Mg3HgS2Se2 (Cm)

Mg3HgS2Se2 was built from Cd3HgS2Se2 (Cm; itself made from CdS by substitution) by replacing Cd by Mg.

Method
We optimised the atoms and lattice with plane-wave r2SCAN in VASP, keeping the symmetry. We then ran the hybrid HSE06@PBE (GPAW) on the result. For comparison we relaxed it with PBE (VASP).

Computing times, on virtual CPUs of a shared server
Method | k-points | One run
r2SCAN (VASP) | 6×4×6 | not given
r2SCAN (GPAW) | 6×4×6 | 7 min on 8 CPUs
PBE (VASP) | 6×4×6 | not given
GLLB-SC (GPAW) | 6×4×6 | 4.7 min on 2 CPUs
HSE06@PBE (GPAW) | 4×2×4 | 8.4 min on 2 CPUs
One run is the wall time to compute the 8-atom cell from scratch, at fixed geometry with those k-points, plus any analysis of its bands, orbitals and charges, which differs between methods.

Spin-orbit coupling is left out of the properties listed below, though the crystal holds Hg. The formation energy's elemental references include the S8 molecule.

Properties
Band gap (eV): r2SCAN gives 1.75, HSE06@PBE gives 2.22, PBE gives 1.27
Formation energy (eV/atom): r2SCAN gives −1.224, PBE gives −1.040
Volume per atom (Å³): r2SCAN gives 25.13, PBE gives 25.79
Harmonic-mean electron mass (m_e): r2SCAN gives 0.191, PBE gives 0.160

In r2SCAN the gap is nearly direct; the valence edge is mainly Se p.

Stability
At 0 K, the machine-learned potential PET-OMat-S finds no imaginary vibration in a supercell of 16 atoms.

Structure
{"space_group": "Cm (No. 8)", "abc_angstrom": [15.25, 4.16, 7.178], "angles": [90, 117.99, 90], "sites": [["S", "2a", 0.4342, 0, 0.7721], ["S", "2a", 0.6908, 0, 0.3675], ["Se", "2a", 0.9499, 0, 0.2819], ["Se", "2a", 0.1787, 0, 0.8361], ["Mg", "2a", 0.2499, 0, 0.575], ["Mg", "2a", 0.5075, 0, 0.1618], ["Mg", "2a", 0.989, 0, 0.6709], ["Hg", "2a", 0.754, 0, 0.0886]]}